Relaxed structures: Y5Ir2

The outermost plane of Ir on both faces of a (001) film of Y5Ir2 was replaced by Co, Cu or Ru. The film has 14 atoms in its cell. They relaxed, at the in-plane lattice that an earlier step gave it.

A (001) film of Y5Ir2, about 7 Å thick, relaxed in PBEsol:
14
Lattice="6.4365 -0.0014 0 -3.2185 7.8106 0 0 0 19.0258" pbc="T T F"
Y 0.705 6.272 6.661
Ir 5.026 1.074 6.828
Y 3.735 3.632 7.188
Y -2.715 7.239 7.865
Y 0.425 2.644 8.28
Ir 1.973 5.121 8.712
Y 3.904 0.717 9.195
Y -0.686 5.337 9.831
Ir 1.245 0.933 10.314
Y 2.793 3.41 10.746
Y 2.714 6.625 11.161
Y -0.517 2.422 11.838
Ir -1.808 4.98 12.198
Y -0.705 7.592 12.365

A (001) film of Y5Ir2, about 7 Å thick, with Co for the outermost Ir, relaxed in PBEsol:
14
Lattice="6.4365 -0.0014 0 -3.2185 7.8106 0 0 0 18.7049" pbc="T T F"
Y 0.7 6.233 6.536
Co 5.001 1.016 6.795
Y 3.72 3.623 7.057
Y -2.726 7.246 7.688
Y 0.413 2.652 8.126
Ir 1.978 5.122 8.582
Y 3.947 0.707 9.012
Y -0.729 5.347 9.693
Ir 1.24 0.932 10.123
Y 2.805 3.402 10.579
Y 2.726 6.619 11.017
Y -0.502 2.431 11.648
Co -1.783 5.038 11.91
Y -0.7 7.631 12.169

A (001) film of Y5Ir2, about 7 Å thick, with Cu for the outermost Ir, relaxed in PBEsol:
14
Lattice="6.4365 -0.0014 0 -3.2185 7.8106 0 0 0 18.7049" pbc="T T F"
Cu 4.974 1.052 6.522
Y 0.619 6.031 6.572
Y 3.759 3.715 7.115
Y -2.672 7.177 7.729
Y 0.456 2.697 8.122
Ir 2.007 5.125 8.641
Y 3.885 0.666 9.003
Y -0.667 5.388 9.702
Ir 1.211 0.929 10.064
Y 2.762 3.357 10.583
Y 2.671 6.688 10.976
Y -0.541 2.339 11.59
Y 2.599 0.023 12.133
Cu -1.755 5.003 12.183

A (001) film of Y5Ir2, about 7 Å thick, with Ru for the outermost Ir, relaxed in PBEsol:
14
Lattice="6.4365 -0.0014 0 -3.2185 7.8106 0 0 0 18.7049" pbc="T T F"
Y 0.738 6.268 6.465
Ru 4.971 1.05 6.706
Y 3.724 3.611 7.019
Y -2.731 7.267 7.678
Y 0.414 2.648 8.12
Ir 1.972 5.125 8.553
Y 3.924 0.696 9.027
Y -0.705 5.358 9.678
Ir 1.246 0.929 10.152
Y 2.804 3.406 10.585
Y 2.73 6.598 11.027
Y -0.506 2.443 11.686
Ru -1.753 5.004 11.998
Y -0.739 7.596 12.24
